Sc3Au2Ga (P4/mmm)

Sc3Au2Ga was derived from Sc3Pt2In (P4/mmm) by replacing Pt by Au, then replacing In by Ga.

Structure relaxed by PBEsol in the program VASP. Also run on that structure: the hybrid HSE06 (VASP). Relaxed separately: the machine-learned potential SevenNet-l3i5 and r2SCAN (VASP).

Computing times, on virtual CPUs of a shared AMD EPYC server
Method | k-points | One run
PBEsol (VASP) | 11×11×4 | 2.7 min on 1 CPU
r2SCAN (VASP) | 11×11×4 | 2.5 min on 4 CPUs
OFR2 (VASP) | 11×11×4 | 2.2 min on 2 CPUs
HSE06 (VASP) | 10×10×4 | 32 min on 16 CPUs
HSE12s (VASP) | 10×10×4 | 41 min on 16 CPUs
SevenNet-l3i5 | n/a | under 1 s on 1 CPU
One run is the wall time to compute the 6-atom cell from scratch, at fixed geometry with those k-points, plus any analysis of its bands, orbitals and charges, which differs between methods. HSE06 (VASP) takes its exact exchange from every second k-point along each axis. HSE12s (VASP) takes its exact exchange from every second k-point along each axis.

HSE06 tends to make a metal's bands too wide and its moments too large, so a GGA is often nearer to measurement. The density of states is a broadened average over interpolated bands, and can be 20% or more from the value at the Fermi level itself.

Property | PBEsol | HSE06 | SevenNet-l3i5 | r2SCAN
Formation energy (eV/atom) | −0.771 | n/a | −0.757 | −0.812
Volume per atom (Å³) | 18.70 | n/a | 19.68 | 19.22
Bulk modulus (GPa) | 105 | n/a | 98 | 104
Density of states at E_F (states/eV per atom) | 0.68 | 0.39 | n/a | 0.56
Shear modulus (GPa) | 41 | n/a | 22 | 42
Debye temperature from elasticity (K) | 271 | n/a | 202 | 273
Highest phonon at Γ (cm⁻¹) | 233 | n/a | 212 | 233

It has no band gap in PBEsol, and the states at the Fermi level are mainly Sc d. It has none in HSE06 or HSE12s either.

At 0 K, PBEsol finds no imaginary vibration at the zone centre, though SevenNet-l3i5 finds it unstable, with imaginary vibration in a supercell of 24 atoms (down to 29i cm⁻¹).

The crystal is tetragonal (P4/mmm). Its primitive cell in fractional coordinates:
a, b, c = 3.338, 3.338, 10.068 Å; α, β, γ = 90°, 90°, 90°
Sc 0 0 0
Sc 0 0 0.3356
Sc 0 0 0.6644
Ga 0.5 0.5 0.5
Au 0.5 0.5 0.1741
Au 0.5 0.5 0.8259